Crystal record: InGa3Al2N3AsP2 (P1)

This crystal was derived from Ga4Al2N3P3 (R3; itself made from GaN by substitution) by replacing 33.3% of the P by As in an ordered pattern, then replacing 25% of the Ga by In in an ordered pattern.

Structure relaxed by r2SCAN in the program VASP. Relaxed separately: PBEsol (VASP) and the machine-learned potential PET-OMat-S.

Computing times, on virtual CPUs of a shared Intel Xeon server
Method | k-points | One run
r2SCAN (VASP) | 6×6×6 | 4.3 min on 12 CPUs
PBEsol (VASP) | 6×6×6 | 2.6 min on 8 CPUs
HSE06 (VASP) | 6×6×6 | 2.5 h on 16 CPUs
PET-OMat-S | n/a | under 1 s on 1 CPU
One run is the wall time to compute the 12-atom cell from scratch, at fixed geometry with those k-points, plus any analysis of its bands, orbitals and charges, which differs between methods. HSE06 (VASP) takes its exact exchange from every second k-point along each axis.

The formation energy's elemental references include orthorhombic P. The density of states is a broadened average over interpolated bands, and can be 20% or more from the value at the Fermi level itself.

The crystal is triclinic (P1). Its primitive cell in fractional coordinates:
a, b, c = 6.97, 6.97, 6.948 Å; α, β, γ = 52.55°, 52.53°, 52.42°
N 0.6842 0.0374 0.3829
N 0.0428 0.3876 0.6882
N 0.3893 0.6919 0.0467
Al 0.6779 0.685 0.6817
Al 0.3479 0.3445 0.3417
As 0.8812 0.8543 0.8993
P 0.2337 0.2133 0.1853
P 0.523 0.5713 0.5525
In 0.8184 0.1689 0.4795
Ga 0.1628 0.4751 0.8097
Ga 0.0111 0.0063 0.0174
Ga 0.4777 0.8145 0.1651

Method | Formation energy (eV/atom) | Volume per atom (Å³) | Bulk modulus (GPa) | Density of states within 0.4 eV of E_F (states/eV per atom)
r2SCAN | −0.353 | 16.39 | n/a | 0.09
PBEsol | −0.271 | 16.28 | n/a | 0.14
PET-OMat-S | −0.245 | 16.81 | 89 | n/a

It has no band gap in r2SCAN. It has none in HSE06 either.

At 0 K, PET-OMat-S finds no imaginary vibration at the zone centre. Its r2SCAN energy of mixing from Ga4Al2N3AsP2 and In4Al2N3AsP2 in the R3 structure is +51 meV/atom.